Relaxed structures: CdGe2Te3

In CdGe2Te3, every Ge atom was replaced by Sn or Pb. Each began in the structure of CdGe2Te3, and the atoms and the lattice relaxed within its symmetry.

CdGe2Te3 (P-3m1), unstable to distortion according to a learned potential, relaxed in PBE (GPAW):
{"group": "P-3m1", "cell": {"a": 4.287, "c": 10.363}, "sites": [["Cd", "1a", 0, 0, 0], ["Ge", "2d", "1/3", "2/3", 0.3362], ["Te", "1b", 0, 0, 0.5], ["Te", "2d", "1/3", "2/3", 0.8285]]}

CdSn2Te3 (P-3m1), relaxed in r2SCAN (VASP):
{"group": "P-3m1", "cell": {"a": 4.461, "c": 10.768}, "sites": [["Cd", "1a", 0, 0, 0], ["Sn", "2d", "1/3", "2/3", 0.329], ["Te", "1b", 0, 0, 0.5], ["Te", "2d", "1/3", "2/3", 0.8442]]}

CdSn2Te3 (P-3m1), held on the lattice of CdGe2Te3, relaxed in r2SCAN (VASP):
{"group": "P-3m1", "cell": {"a": 4.271, "c": 10.325}, "sites": [["Cd", "1a", 0, 0, 0], ["Sn", "2d", "1/3", "2/3", 0.3292], ["Te", "1b", 0, 0, 0.5], ["Te", "2d", "1/3", "2/3", 0.8435]]}

CdSn2Te3 (P-3m1), held on the lattice of CdGe2Te3, relaxed in PBE (GPAW):
{"group": "P-3m1", "cell": {"a": 4.287, "c": 10.362}, "sites": [["Cd", "1a", 0, 0, 0], ["Sn", "2d", "1/3", "2/3", 0.3288], ["Te", "1b", 0, 0, 0.5], ["Te", "2d", "1/3", "2/3", 0.8443]]}
